Relaxed structures: LiCaSb

Biaxial strain was applied to LiCaSb in the (001) plane. Positive strain is tensile. Indices refer to the conventional cell of the ordered crystal (P4/nmm). The atoms and the rest of the lattice relaxed, so that the only stress is the imposed one.

LiCaSb (P4/nmm), +1% biaxial strain in the (001) plane, relaxed in PBEsol (GPAW):
{"group": "P4/nmm", "origin": 2, "cell": {"a": 4.525, "c": 7.213}, "sites": [["Ca", "2c", 0.25, 0.25, 0.6729], ["Li", "2a", 0.25, 0.75, 0], ["Sb", "2c", 0.25, 0.25, 0.2352]]}

LiCaSb (P4/nmm), +2% biaxial strain in the (001) plane, relaxed in PBEsol (GPAW):
{"group": "P4/nmm", "origin": 2, "cell": {"a": 4.57, "c": 7.135}, "sites": [["Ca", "2c", 0.25, 0.25, 0.6752], ["Li", "2a", 0.25, 0.75, 0], ["Sb", "2c", 0.25, 0.25, 0.234]]}

LiCaSb (P4/nmm), +3% biaxial strain in the (001) plane, relaxed in PBEsol (GPAW) (doubtful):
{"group": "P4/nmm", "origin": 2, "cell": {"a": 4.614, "c": 7.057}, "sites": [["Ca", "2c", 0.25, 0.25, 0.6775], ["Li", "2a", 0.25, 0.75, 0], ["Sb", "2c", 0.25, 0.25, 0.2327]]}

LiCaSb (P4/nmm), +3% biaxial strain in the (001) plane, other dimensions held, relaxed in PBEsol (GPAW):
{"group": "P4/nmm", "origin": 2, "cell": {"a": 4.614, "c": 7.287}, "sites": [["Ca", "2c", 0.25, 0.25, 0.6724], ["Li", "2a", 0.25, 0.75, 0], ["Sb", "2c", 0.25, 0.25, 0.2353]]}
